Relaxed structures: AuCu

In AuCu, a fraction x of the Cu atoms was replaced by Ag. Every composition used one cell of 6 atoms with 3 of these sites, and the atoms and the lattice relaxed.

AuCu (C2/m), relaxed in PBEsol (doubtful):
{"group": "C2/m", "cell": {"a": 3.987, "b": 3.987, "c": 3.575, "beta": 90.01}, "sites": [["Au", "2d", 0, 0.5, 0.5], ["Cu", "2a", 0, 0, 0]]}

AuCu (C2/m), relaxed in r2SCAN:
{"group": "C2/m", "cell": {"a": 4.051, "b": 4.053, "c": 3.54, "beta": 90.05}, "sites": [["Au", "2d", 0, 0.5, 0.5], ["Cu", "2a", 0, 0, 0]]}

AuCu (C2/m), relaxed in HSEsol:
{"group": "C2/m", "cell": {"a": 3.934, "b": 3.924, "c": 3.694, "beta": 90.12}, "sites": [["Au", "2d", 0, 0.5, 0.5], ["Cu", "2a", 0, 0, 0]]}

AuCu (C2/m), relaxed in HSE06:
{"group": "C2/m", "cell": {"a": 3.99, "b": 3.98, "c": 3.728, "beta": 90.13}, "sites": [["Au", "2d", 0, 0.5, 0.5], ["Cu", "2a", 0, 0, 0]]}

Au3Cu2Ag (C2/m), relaxed in r2SCAN:
{"group": "C2/m", "cell": {"a": 8.751, "b": 3.942, "c": 5.628, "beta": 105.85}, "sites": [["Ag", "2a", 0, 0, 0], ["Au", "2c", 0, 0, 0.5], ["Au", "4i", 0.1705, 0.5, 0.8215], ["Cu", "4i", 0.171, 0.5, 0.3416]]}

Au3Cu2Ag (C2/m), relaxed in HSEsol:
{"group": "C2/m", "cell": {"a": 8.751, "b": 3.892, "c": 5.599, "beta": 107.01}, "sites": [["Ag", "2a", 0, 0, 0], ["Au", "2c", 0, 0, 0.5], ["Au", "4i", 0.1696, 0.5, 0.8237], ["Cu", "4i", 0.1702, 0.5, 0.3403]]}

Au3Cu2Ag (C2/m), relaxed in HSE06:
{"group": "C2/m", "cell": {"a": 8.874, "b": 3.935, "c": 5.677, "beta": 107.05}, "sites": [["Ag", "2a", 0, 0, 0], ["Au", "2c", 0, 0, 0.5], ["Au", "4i", 0.1698, 0.5, 0.8234], ["Cu", "4i", 0.1705, 0.5, 0.3409]]}

Au3CuAg2 (C2/m), relaxed in HSE06:
{"group": "C2/m", "cell": {"a": 9.173, "b": 3.997, "c": 5.796, "beta": 109.49}, "sites": [["Ag", "4i", 0.1626, 0.5, 0.8263], ["Au", "2a", 0, 0, 0], ["Au", "4i", 0.1662, 0.5, 0.338], ["Cu", "2c", 0, 0, 0.5]]}

AuAg (C2/m), relaxed in PBEsol (doubtful):
{"group": "C2/m", "cell": {"a": 4.04, "b": 4.028, "c": 4.124, "beta": 90.1}, "sites": [["Ag", "2a", 0, 0, 0], ["Au", "2d", 0, 0.5, 0.5]]}
